Computed properties of Mg2Sc2Pt4B (I4/mmm)

Mg2Sc2Pt4B was derived from Mg2Sc2Ir4B (I4/mmm) by replacing Ir by Pt.

Method
The geometry is from r2SCAN (our DFT code, 500 eV cutoff) under symmetry constraints. Values from the hybrid HSE06 (our DFT code), PBEsol (our DFT code) and the machine-learned potential PET-OMat-S follow a separate relaxation.

Computing times, on virtual CPUs of a shared AMD EPYC server
Method | k-points | One run
r2SCAN (our DFT code) | 7×7×7 | 29 s on 1 CPU
r2SCAN (VASP) | 7×7×7 | not given
PBEsol (our DFT code) | 7×7×7 | 28 s on 1 CPU
MGGAC (VASP) | 7×7×7 | not given
r2SCAN+SOC (our DFT code) | 7×7×7 | 58 s on 2 CPUs
HSE06 (our DFT code) | 7×7×7 | 37 s on 8 CPUs
PET-OMat-S | n/a | under 1 s on 1 CPU
One run is the wall time to compute the 9-atom cell from scratch, at fixed geometry with those k-points, plus any analysis of its bands, orbitals and charges, which differs between methods.

A machine-learned potential finds that this structure, once disturbed, distorts and gains at least 33 meV per atom. HSE06 tends to make a metal's bands too wide and its moments too large, so a GGA is often nearer to measurement. The density of states is a broadened average over interpolated bands, and can be 20% or more from the value at the Fermi level itself.

Properties
Method | Formation energy (eV/atom) | Volume per atom (Å³) | Density of states at E_F (states/eV per atom) | Highest phonon at Γ (cm⁻¹)
r2SCAN | −0.841 | 16.18 | 0.42 | n/a
HSE06 | −0.892 | 16.19 | 0.34 | n/a
PBEsol | −0.757 | 15.91 | 0.46 | 595
PET-OMat-S | −0.775 | 16.55 | n/a | 584

It has no band gap in r2SCAN, and the states at the Fermi level are mainly Pt d and Sc d. It has none in HSE06 either.

Stability
At 0 K, PBEsol finds it unstable against strain.

Structure
data_Mg2Sc2Pt4B
_symmetry_space_group_name_H-M 'I4/mmm'
_symmetry_Int_Tables_number 139
_cell_length_a 6.215
_cell_length_b 6.215
_cell_length_c 7.537
_cell_angle_alpha 90
_cell_angle_beta 90
_cell_angle_gamma 90
loop_
_atom_site_label
_atom_site_fract_x
_atom_site_fract_y
_atom_site_fract_z
B1 0 0 0
Mg1 0 0 0.3064
Sc1 0 0.5 0.25
Pt1 0.2378 0.2378 0